Computed properties of Hf2Ti2CN3 (Cmmm)

This crystal was built from Hf2Zr2CN3 (Cmmm; itself made from HfN by substitution) by replacing Zr by Ti.

r2SCAN: meta-GGA DFT (our DFT code), gave the structure
PBEsol: plane-wave DFT (our DFT code), relaxed for itself
MACE-MPA-0: machine-learned potential, relaxed for itself

Computing times, on virtual CPUs of a shared Intel Xeon server
Method | k-points | One run
r2SCAN (our DFT code) | 7×7×11 | 94 s on 1 CPU
r2SCAN (GPAW) | 7×7×11 | not given
PBEsol (our DFT code) | 7×7×11 | 53 s on 1 CPU
r2SCAN+SOC (our DFT code) | 7×7×11 | 1.9 min on 2 CPUs
HSE06 (our DFT code) | 6×6×9 | 87 s on 4 CPUs
MACE-MPA-0 | n/a | under 1 s on 1 CPU
PBEsol+DMFT (w2dynamics) | 14×8×8 | not given
One run is the wall time to compute the 8-atom cell from scratch, at fixed geometry with those k-points, plus any analysis of its bands, orbitals and charges, which differs between methods. DMFT's k-points and times are for primitive cells, which can have fewer atoms, and one run covers its bands and all the iterations of its loop.

The formation energy's elemental references include diamond-cubic C. The density of states is a broadened average over interpolated bands, and can be 20% or more from the value at the Fermi level itself.

Property | Method and value
Formation energy (eV/atom) | r2SCAN gives −1.707, PBEsol gives −1.648, MACE-MPA-0 gives −1.603
Volume per atom (Å³) | r2SCAN gives 10.89, PBEsol gives 10.68, MACE-MPA-0 gives 10.89
Bulk modulus (GPa) | PBEsol gives 273, MACE-MPA-0 gives 273
Density of states at E_F (states/eV per atom) | r2SCAN gives 0.34, PBEsol gives 0.33
Shear modulus (GPa) | PBEsol gives 188, MACE-MPA-0 gives 171
Debye temperature from elasticity (K) | PBEsol gives 653, MACE-MPA-0 gives 627

It has no band gap in r2SCAN, and the states at the Fermi level are mainly Ti d and Hf d. It has none in HSE06 either. GAM in the program VASP disagrees on the formation energy, giving −0.848 eV/atom. Dynamical mean-field theory (PBEsol+DMFT in w2dynamics; U = 4.6 eV and J = 0.57 eV on Ti d; a static U of 6 eV on N p) describes the paramagnet at 600 K. Such results depend on U and J, and some true Mott insulators stay metals. The paramagnet is a Fermi liquid. It has a mass enhancement of 1.2 and no large unscreened d moment.

At 0 K, PBEsol finds an imaginary vibration in a supercell of 128 atoms, which may only come from too few k-points.

The crystal is orthorhombic (Cmmm). Its primitive cell in POSCAR format:
Hf2Ti2CN3
1.0
3.1467 -4.4065 0
3.1467 4.4065 0
0 0 3.1409
C N Ti Hf
1 3 2 2
Direct
0 0 0.5
0 0.5 0
0.5 0.5 0.5
0.5 0 0
0.2426 0.7574 0.5
0.7574 0.2426 0.5
0.2506 0.2506 0
0.7494 0.7494 0